Relaxed structures: Ba3ZrSn2O9

In Ba3ZrSn2O9, one O atom in 18 (site 1 of 4) was replaced by H or N. All runs used one cell of 30 atoms, in which the atoms and the lattice relaxed.

H substituting for O (site 1 of 4) in Ba3ZrSn2O9 (P4/mmm), 1 in 18, relaxed in PBEsol (VASP):
30
Lattice="4.1921 -4.1567 0 4.1921 4.1567 0 -4.1921 0 12.5425" pbc="T T T"
O 4.192 -2.078 0.312
Sn 0 0.011 0.302
O 2.096 0 0.293
Sn 4.192 -0.011 0.302
O 6.288 0 0.293
H 4.192 2.078 0.299
Ba 2.132 -2.078 2.45
O 0 -0.047 2.432
O 4.192 0.047 2.432
Ba 2.06 2.078 2.45
O 4.192 -2.078 4.454
Sn 0 -0.008 4.493
O 2.096 0 4.499
Sn 4.192 0.008 4.493
O 6.288 0 4.499
O 4.192 2.078 4.546
Ba 2.096 -2.078 6.535
Ba 2.096 2.078 6.535
O 0 0.017 6.555
O 4.192 -0.017 6.555
O -2.096 0 8.649
Zr 0 0.009 8.643
O 2.096 0 8.649
Zr 4.192 -0.009 8.643
O 0 -2.078 8.672
O 0 2.078 8.658
Ba 2.055 -2.078 10.722
O 0 0.008 10.728
O 4.192 -0.008 10.728
Ba 2.137 2.078 10.722

N substituting for O (site 1 of 4) in Ba3ZrSn2O9 (P4/mmm), 1 in 18, spin-polarized, relaxed in PBEsol (VASP):
30
Lattice="4.1704 -4.1682 0 4.1704 4.1682 0 -4.1704 0 12.4519" pbc="T T T"
O 4.17 -2.084 0.315
Sn 0 0.017 0.307
O 2.085 0 0.301
Sn 4.17 -0.017 0.307
O 6.256 0 0.301
N 4.17 2.084 0.284
Ba 2.095 -2.084 2.404
O 0 0.041 2.391
O 4.17 -0.041 2.391
Ba 2.075 2.084 2.404
Sn 0 0.002 4.448
Sn 4.17 -0.002 4.448
O 4.17 2.084 4.442
O 4.17 -2.084 4.477
O 2.085 0 4.455
O 6.256 0 4.455
Ba 2.083 -2.084 6.494
O 0 0.003 6.502
O 4.17 -0.003 6.502
Ba 2.087 2.084 6.494
O 0 -2.084 8.561
O -2.085 0 8.594
Zr 0 -0.002 8.594
O 2.085 0 8.594
Zr 4.17 0.002 8.594
O 0 2.084 8.621
Ba 2.073 -2.084 10.674
O 0 -0.063 10.681
O 4.17 0.063 10.681
Ba 2.097 2.084 10.674
